Relaxed structures: CaMg2Y3

In CaMg2Y3, one Mg atom in 8 was replaced by Li, Mn or Cd. All runs used one cell of 24 atoms, in which the atoms and the lattice relaxed.

CaMg2Y3 (P4/mmm), relaxed in PBEsol:
{"group": "P4/mmm", "cell": {"a": 3.747, "c": 12.572}, "sites": [["Ca", "1a", 0, 0, 0], ["Mg", "2g", 0, 0, 0.3527], ["Y", "1d", 0.5, 0.5, 0.5], ["Y", "2h", 0.5, 0.5, 0.2066]]}

Li substituting for Mg in CaMg2Y3 (P4/mmm), 1 in 8, relaxed in PBEsol:
{"group": "I4mm", "cell": {"a": 7.485, "c": 25.097}, "sites": [["Ca", "2a", 0, 0, 0.5002], ["Ca", "2a", 0, 0, 0.9995], ["Ca", "4b", 0, 0.5, 0.0004], ["Li", "2a", 0, 0, 0.1756], ["Mg", "2a", 0, 0, 0.3248], ["Mg", "2a", 0, 0, 0.6767], ["Mg", "2a", 0, 0, 0.8227], ["Mg", "4b", 0, 0.5, 0.1764], ["Mg", "4b", 0, 0.5, 0.3234], ["Y", "8c", 0.2491, 0.2491, 0.2498], ["Y", "8c", 0.2493, 0.2493, 0.8967], ["Y", "8c", 0.2494, 0.2494, 0.1036]]}

Li substituting for Mg in CaMg2Y3 (P4/mmm), 1 in 8, relaxed in r2SCAN:
{"group": "I4mm", "cell": {"a": 7.591, "c": 25.847}, "sites": [["Ca", "2a", 0, 0, 0.5], ["Ca", "2a", 0, 0, 0.9995], ["Ca", "4b", 0, 0.5, 0.0003], ["Li", "2a", 0, 0, 0.1764], ["Mg", "2a", 0, 0, 0.3241], ["Mg", "2a", 0, 0, 0.6777], ["Mg", "2a", 0, 0, 0.8218], ["Mg", "4b", 0, 0.5, 0.1774], ["Mg", "4b", 0, 0.5, 0.3225], ["Y", "8c", 0.2491, 0.2491, 0.8948], ["Y", "8c", 0.2492, 0.2492, 0.2498], ["Y", "8c", 0.2493, 0.2493, 0.1054]]}

Mn substituting for Mg in CaMg2Y3 (P4/mmm), 1 in 8, spin-polarized, relaxed in PBEsol:
{"group": "I4mm", "cell": {"a": 7.46, "c": 24.985}, "sites": [["Ca", "2a", 0, 0, 0.0001], ["Ca", "2a", 0, 0, 0.5017], ["Ca", "4b", 0, 0.5, 0.001], ["Mg", "2a", 0, 0, 0.327], ["Mg", "2a", 0, 0, 0.6769], ["Mg", "2a", 0, 0, 0.8197], ["Mg", "4b", 0, 0.5, 0.1768], ["Mg", "4b", 0, 0.5, 0.3223], ["Mn", "2a", 0, 0, 0.1735], ["Y", "8c", 0.2378, 0.2378, 0.2473], ["Y", "8c", 0.2407, 0.2407, 0.1068], ["Y", "8c", 0.2489, 0.2489, 0.8961]]}

Cd substituting for Mg in CaMg2Y3 (P4/mmm), 1 in 8, relaxed in PBEsol:
{"group": "I4mm", "cell": {"a": 7.466, "c": 25.225}, "sites": [["Ca", "2a", 0, 0, 0.5003], ["Ca", "2a", 0, 0, 0.9991], ["Ca", "4b", 0, 0.5, 0], ["Cd", "2a", 0, 0, 0.1771], ["Mg", "2a", 0, 0, 0.3242], ["Mg", "2a", 0, 0, 0.6759], ["Mg", "2a", 0, 0, 0.8232], ["Mg", "4b", 0, 0.5, 0.1767], ["Mg", "4b", 0, 0.5, 0.3232], ["Y", "8c", 0.248, 0.248, 0.1039], ["Y", "8c", 0.2496, 0.2496, 0.7499], ["Y", "8c", 0.2499, 0.2499, 0.3963]]}

Cd substituting for Mg in CaMg2Y3 (P4/mmm), 1 in 8, relaxed in r2SCAN:
{"group": "I4mm", "cell": {"a": 7.556, "c": 26.022}, "sites": [["Ca", "2a", 0, 0, 0.5], ["Ca", "2a", 0, 0, 0.9992], ["Ca", "4b", 0, 0.5, 0.0001], ["Cd", "2a", 0, 0, 0.1776], ["Mg", "2a", 0, 0, 0.3235], ["Mg", "2a", 0, 0, 0.6774], ["Mg", "2a", 0, 0, 0.822], ["Mg", "4b", 0, 0.5, 0.1778], ["Mg", "4b", 0, 0.5, 0.3221], ["Y", "8c", 0.2487, 0.2487, 0.1055], ["Y", "8c", 0.2498, 0.2498, 0.7499], ["Y", "8c", 0.2499, 0.2499, 0.8947]]}
